Relaxed structures: Y2ScCu3O6

In Y2ScCu3O6, every Cu atom was replaced by Na, Ag or Au. Each began in the structure of Y2ScCu3O6, and the atoms and the lattice relaxed within its symmetry.

Y2ScCu3O6 (C2/m), relaxed in r2SCAN:
{"group": "C2/m", "cell": {"a": 5.933, "b": 10.278, "c": 6.005, "beta": 109.25}, "sites": [["Cu", "2a", 0, 0, 0], ["Cu", "4g", 0, 0.3452, 0], ["O", "4i", 0.123, 0, 0.3192], ["O", "8j", 0.098, 0.3422, 0.3195], ["Sc", "2d", 0, 0.5, 0.5], ["Y", "4h", 0, 0.1668, 0.5]]}

Y2ScCu3O6 (C2/m), relaxed in PBEsol:
{"group": "C2/m", "cell": {"a": 5.905, "b": 10.229, "c": 5.968, "beta": 109.28}, "sites": [["Cu", "2a", 0, 0, 0], ["Cu", "4g", 0, 0.3454, 0], ["O", "4i", 0.1228, 0, 0.3197], ["O", "8j", 0.0982, 0.342, 0.3201], ["Sc", "2d", 0, 0.5, 0.5], ["Y", "4h", 0, 0.1668, 0.5]]}

Y2ScNa3O6 (C2/m), relaxed in PBEsol:
{"group": "C2/m", "cell": {"a": 5.728, "b": 9.93, "c": 5.793, "beta": 109.11}, "sites": [["Na", "2b", 0, 0.5, 0], ["Na", "4g", 0, 0.1604, 0], ["O", "4i", 0.25, 0, 0.2933], ["O", "8j", 0.2284, 0.1592, 0.709], ["Sc", "2c", 0, 0, 0.5], ["Y", "4h", 0, 0.3331, 0.5]]}

Y2ScAg3O6 (C2/m), relaxed in PBEsol:
{"group": "C2/m", "cell": {"a": 5.867, "b": 10.169, "c": 6.434, "beta": 107.73}, "sites": [["Ag", "2a", 0, 0, 0], ["Ag", "4g", 0, 0.3434, 0], ["O", "4i", 0.1272, 0, 0.3324], ["O", "8j", 0.1024, 0.3418, 0.3327], ["Sc", "2d", 0, 0.5, 0.5], ["Y", "4h", 0, 0.1667, 0.5]]}

Y2ScAu3O6 (C2/m), relaxed in PBEsol:
{"group": "C2/m", "cell": {"a": 5.934, "b": 10.284, "c": 6.319, "beta": 108.39}, "sites": [["Au", "2a", 0, 0, 0], ["Au", "4g", 0, 0.3412, 0], ["O", "4i", 0.1285, 0, 0.335], ["O", "8j", 0.1025, 0.3418, 0.3351], ["Sc", "2d", 0, 0.5, 0.5], ["Y", "4h", 0, 0.1667, 0.5]]}

Y2ScNa3O6 (C2/m), held on the lattice of Y2ScCu3O6, relaxed in r2SCAN:
{"group": "C2/m", "cell": {"a": 5.933, "b": 10.278, "c": 6.005, "beta": 109.24}, "sites": [["Na", "2a", 0, 0, 0], ["Na", "4g", 0, 0.3713, 0], ["O", "4i", 0.1297, 0, 0.339], ["O", "8j", 0.1036, 0.3396, 0.3349], ["Sc", "2d", 0, 0.5, 0.5], ["Y", "4h", 0, 0.1679, 0.5]]}

Y2ScNa3O6 (C2/m), held on the lattice of Y2ScCu3O6, relaxed in PBEsol:
{"group": "C2/m", "cell": {"a": 5.905, "b": 10.229, "c": 5.968, "beta": 109.29}, "sites": [["Na", "2a", 0, 0, 0], ["Na", "4g", 0, 0.3687, 0], ["O", "4i", 0.1297, 0, 0.3402], ["O", "8j", 0.1043, 0.3394, 0.3366], ["Sc", "2d", 0, 0.5, 0.5], ["Y", "4h", 0, 0.1677, 0.5]]}
